Relaxed structures: MnGeO3

In MnGeO3, one Ge atom in 8 was replaced by B or Sn. All runs used one cell of 40 atoms, in which the atoms and the lattice relaxed.

B substituting for Ge in MnGeO3 (R-3), 1 in 8, spin-polarized, relaxed in r2SCAN (VASP):
{"group": "R3", "cell": {"a": 9.951, "c": 14.327}, "sites": [["B", "3a", 0, 0, 0.9042], ["Ge", "3a", 0, 0, 0.1567], ["Ge", "9b", 0.1648, 0.8224, 0.4843], ["Ge", "9b", 0.1654, 0.3377, 0.1774], ["Mn", "3a", 0, 0, 0.362], ["Mn", "3a", 0, 0, 0.6604], ["Mn", "9b", 0.165, 0.3335, 0.9715], ["Mn", "9b", 0.1662, 0.8298, 0.6926], ["O", "9b", 0.0074, 0.6834, 0.5688], ["O", "9b", 0.0164, 0.1988, 0.5754], ["O", "9b", 0.0174, 0.3471, 0.0944], ["O", "9b", 0.0179, 0.1609, 0.2415], ["O", "9b", 0.0256, 0.852, 0.0908], ["O", "9b", 0.1497, 0.0204, 0.9086], ["O", "9b", 0.1561, 0.6782, 0.0924], ["O", "9b", 0.1759, 0.1549, 0.7412]]}

Sn substituting for Ge in MnGeO3 (R-3), 1 in 8, spin-polarized, relaxed in r2SCAN (VASP):
{"group": "R3", "cell": {"a": 10.127, "c": 14.385}, "sites": [["Ge", "3a", 0, 0, 0.1564], ["Ge", "9b", 0.0006, 0.5005, 0.8424], ["Ge", "9b", 0.0073, 0.5029, 0.1568], ["Mn", "3a", 0, 0, 0.3629], ["Mn", "3a", 0, 0, 0.6365], ["Mn", "9b", 0.0003, 0.5, 0.364], ["Mn", "9b", 0.1679, 0.8274, 0.9707], ["O", "9b", 0.0034, 0.1842, 0.5723], ["O", "9b", 0.0062, 0.6909, 0.5726], ["O", "9b", 0.0192, 0.16, 0.2406], ["O", "9b", 0.024, 0.8511, 0.0921], ["O", "9b", 0.025, 0.3507, 0.0928], ["O", "9b", 0.1519, 0.6751, 0.0912], ["O", "9b", 0.1708, 0.1472, 0.7569], ["O", "9b", 0.1708, 0.4769, 0.5798], ["Sn", "3a", 0, 0, 0.8483]]}

Sn substituting for Ge in MnGeO3 (R-3), 1 in 8, spin-polarized, relaxed in PBEsol (VASP):
{"group": "R3", "cell": {"a": 10.113, "c": 14.326}, "sites": [["Ge", "3a", 0, 0, 0.1558], ["Ge", "9b", 0.0007, 0.5004, 0.8426], ["Ge", "9b", 0.0073, 0.5029, 0.1564], ["Mn", "3a", 0, 0, 0.3628], ["Mn", "3a", 0, 0, 0.6369], ["Mn", "9b", 0.0005, 0.5005, 0.364], ["Mn", "9b", 0.1679, 0.8269, 0.9705], ["O", "9b", 0.0036, 0.1829, 0.5729], ["O", "9b", 0.0064, 0.69, 0.5732], ["O", "9b", 0.018, 0.1597, 0.2412], ["O", "9b", 0.0229, 0.8497, 0.0913], ["O", "9b", 0.0237, 0.3493, 0.0921], ["O", "9b", 0.1531, 0.6754, 0.0901], ["O", "9b", 0.1693, 0.4762, 0.581], ["O", "9b", 0.1702, 0.1481, 0.7563], ["Sn", "3a", 0, 0, 0.8492]]}
